Relaxed structures: Hf3ZrN4

One point defect at a time was put into strained Hf3ZrN4: Zr vacancy; Hf-on-Zr antisite. The perfect cell has 32 atoms. Its lattice was held, and the atoms relaxed.

Hf3ZrN4 (Cmmm), under +0.75% of biaxial strain in the (001) plane ({110} on the underlying cubic axes), relaxed in PBEsol (VASP):
{"group": "Cmmm", "cell": {"a": 6.422, "b": 9.083, "c": 3.169}, "sites": [["Hf", "2c", 0, 0.5, 0.5], ["Hf", "4e", 0.25, 0.25, 0], ["N", "4g", 0.243, 0.5, 0], ["N", "4j", 0, 0.2535, 0.5], ["Zr", "2d", 0, 0, 0.5]]}

A neutral Zr vacancy in Hf3ZrN4 (Cmmm), under +0.75% of biaxial strain in the (001) plane ({110} on the underlying cubic axes), 32-atom cell, relaxed in PBEsol (VASP):
{"group": "Immm", "cell": {"a": 6.422, "b": 9.083, "c": 12.677}, "sites": [["Hf", "2b", 0, 0.5, 0.5], ["Hf", "2d", 0, 0.5, 0], ["Hf", "4j", 0, 0.5, 0.2561], ["Hf", "16o", 0.2462, 0.2425, 0.3763], ["N", "4g", 0, 0.2536, 0], ["N", "4h", 0, 0.2559, 0.5], ["N", "8l", 0, 0.2539, 0.2495], ["N", "8m", 0.2368, 0.5, 0.1285], ["N", "8m", 0.2466, 0.5, 0.3763], ["Zr", "2a", 0, 0, 0], ["Zr", "4i", 0, 0, 0.2533]]}

A neutral Hf-on-Zr antisite in Hf3ZrN4 (Cmmm), under +0.75% of biaxial strain in the (001) plane ({110} on the underlying cubic axes), 32-atom cell, relaxed in PBEsol (VASP):
{"group": "Immm", "cell": {"a": 6.422, "b": 9.083, "c": 12.677}, "sites": [["Hf", "2b", 0, 0.5, 0.5], ["Hf", "2c", 0, 0, 0.5], ["Hf", "2d", 0, 0.5, 0], ["Hf", "4j", 0, 0.5, 0.2491], ["Hf", "16o", 0.2495, 0.2494, 0.1253], ["N", "4g", 0, 0.2533, 0], ["N", "4h", 0, 0.2498, 0.5], ["N", "8l", 0, 0.2537, 0.2503], ["N", "8m", 0.2421, 0.5, 0.3749], ["N", "8m", 0.2473, 0.5, 0.1231], ["Zr", "2a", 0, 0, 0], ["Zr", "4i", 0, 0, 0.2492]]}
